Relaxed structures: Al3PAs2

In Al3PAs2, a fraction x of the P atoms was replaced by Sb. Every composition used one cell of 24 atoms with 4 of these sites, and the atoms and the lattice relaxed.

Al3PAs2 (Cm), relaxed in PBE (VASP):
{"group": "Cm", "cell": {"a": 6.921, "b": 12.003, "c": 3.998, "beta": 125.27}, "sites": [["Al", "2a", 0.4886, 0, 0.9885], ["Al", "4b", 0.0058, 0.1621, 0.0058], ["As", "4b", 0.2494, 0.3341, 0.2494], ["P", "2a", 0.251, 0, 0.251]]}
